Relaxed structures: VNiP

One point defect at a time was put into VNiP: V-on-P antisite (9-fold site); V vacancy; Ni vacancy. The perfect cell has 27 atoms. Its lattice was held, and the atoms relaxed.

A neutral V-on-P antisite (9-fold site) in VNiP (P-62m), 27-atom cell, relaxed in r2SCAN:
{"group": "R3m", "cell": {"a": 10.042, "c": 10.626}, "sites": [["Ni", "9b", 0.0846, 0.1693, 0.1742], ["Ni", "9b", 0.0851, 0.1702, 0.4984], ["Ni", "9b", 0.0854, 0.1709, 0.8281], ["P", "3a", 0, 0, 0.3359], ["P", "3a", 0, 0, 0.6645], ["P", "18c", 0.0004, 0.3342, 0.833], ["V", "3a", 0, 0, 0.0001], ["V", "9b", 0.1944, 0.3888, 0.0015], ["V", "9b", 0.1976, 0.3952, 0.6653], ["V", "9b", 0.1981, 0.3961, 0.333]]}

A neutral V-on-P antisite (9-fold site) in VNiP (P-62m), 27-atom cell, relaxed in PBEsol:
{"group": "R3m", "cell": {"a": 10.017, "c": 10.547}, "sites": [["Ni", "9b", 0.0845, 0.169, 0.1738], ["Ni", "9b", 0.085, 0.17, 0.4985], ["Ni", "9b", 0.0853, 0.1706, 0.8282], ["P", "3a", 0, 0, 0.3359], ["P", "3a", 0, 0, 0.6644], ["P", "18c", 0.0003, 0.3329, 0.1665], ["V", "3a", 0, 0, 0], ["V", "9b", 0.1943, 0.3887, 0.0016], ["V", "9b", 0.1973, 0.3945, 0.6654], ["V", "9b", 0.1976, 0.3953, 0.3329]]}

A neutral V vacancy in VNiP (P-62m), 27-atom cell, relaxed in r2SCAN:
26
Lattice="-2.8989 -5.021 3.5419 5.7977 0 3.5419 -2.8989 5.021 3.5419" pbc="T T T"
Ni -0.732 -1.272 1.756
Ni 1.468 -0.003 1.756
Ni -0.742 1.285 1.777
V 1.187 -2.055 3.544
V -2.35 0 3.521
P 0.015 -0.025 3.547
V 1.174 2.035 3.521
V -1.72 2.979 3.537
V -1.701 -2.931 3.557
V 3.389 0.008 3.557
Ni 2.157 -3.737 5.307
P 0.009 -3.336 5.348
P -2.911 -1.674 5.276
P 2.885 -1.676 5.348
Ni -0.721 -1.269 5.337
Ni -4.322 -0.002 5.304
Ni 1.459 -0.01 5.337
Ni -0.739 1.279 5.315
P -2.904 1.676 5.317
P 2.906 1.684 5.276
P 0 3.353 5.317
Ni 2.163 3.742 5.304
P 2.885 -4.996 7.072
V -2.351 -0.019 7.085
P 0.018 -0.032 7.094
V 1.192 2.026 7.085

A neutral V vacancy in VNiP (P-62m), 27-atom cell, relaxed in PBEsol:
26
Lattice="-2.8915 -5.0083 3.5156 5.7831 0 3.5156 -2.8915 5.0083 3.5156" pbc="T T T"
Ni -0.733 -1.267 1.745
Ni 1.464 0.001 1.745
Ni -0.74 1.281 1.754
V -1.686 -2.926 3.53
V 1.188 -2.058 3.515
V -2.351 0.003 3.494
P 0.01 -0.018 3.517
V 3.377 -0.003 3.53
V 1.173 2.038 3.494
V -1.71 2.962 3.514
P -2.907 -1.669 5.233
P 2.899 1.683 5.233
Ni 2.154 -3.731 5.27
P 0.013 -3.323 5.315
P 2.871 -1.673 5.315
Ni -0.722 -1.262 5.291
Ni -4.314 -0.001 5.269
Ni 1.454 -0.006 5.291
Ni -0.734 1.271 5.282
P -2.896 1.672 5.275
P 0 3.344 5.275
Ni 2.158 3.735 5.269
P 2.881 -4.99 7.021
V -2.351 -0.014 7.033
P 0.023 -0.04 7.041
V 1.187 2.029 7.033

A neutral Ni vacancy in VNiP (P-62m), 27-atom cell, relaxed in r2SCAN:
26
Lattice="-2.8989 -5.021 3.5419 5.7977 0 3.5419 -2.8989 5.021 3.5419" pbc="T T T"
P -0.022 0.037 0.033
Ni -0.722 -1.262 1.757
Ni 1.454 -0.006 1.757
V 1.182 -2.046 3.543
V -2.38 0.016 3.535
P -0.019 0.033 3.501
V 1.176 2.07 3.535
V -1.7 2.944 3.46
V -1.701 -2.964 3.554
V 3.418 -0.009 3.554
Ni 2.151 -3.726 5.337
P -0.014 -3.353 5.331
P -2.905 -1.746 5.311
P 2.91 -1.665 5.331
Ni -0.735 -1.27 5.309
Ni -4.321 0.004 5.333
Ni 1.468 0.001 5.309
Ni -0.743 1.287 5.293
P 2.965 1.642 5.311
P -2.899 1.679 5.296
P -0.004 3.35 5.296
Ni 2.157 3.744 5.333
V -2.345 0.017 7.074
P 0.008 -0.014 7.092
V 1.158 2.039 7.074
V 1.202 -2.082 7.168

A neutral Ni vacancy in VNiP (P-62m), 27-atom cell, relaxed in PBEsol:
26
Lattice="-2.8915 -5.0083 3.5156 5.7831 0 3.5156 -2.8915 5.0083 3.5156" pbc="T T T"
P -0.029 0.05 0.039
Ni -0.724 -1.25 1.745
Ni 1.444 0.002 1.745
V -1.696 2.938 3.449
V -1.691 -2.95 3.522
V 1.177 -2.039 3.513
V -2.387 0.003 3.515
P -0.028 0.049 3.468
V 3.4 -0.01 3.522
V 1.191 2.068 3.515
Ni 2.148 -3.721 5.286
P -0.011 -3.342 5.285
P -2.902 -1.764 5.275
P 2.9 -1.661 5.285
Ni -0.734 -1.262 5.265
Ni -4.314 -0.005 5.296
Ni 1.46 0.005 5.265
Ni -0.741 1.283 5.261
P 2.979 1.631 5.275
P -2.895 1.674 5.26
P -0.002 3.344 5.26
Ni 2.161 3.734 5.296
V -2.35 0.007 7.022
P 0.009 -0.016 7.038
V 1.169 2.039 7.022
V 1.202 -2.082 7.104
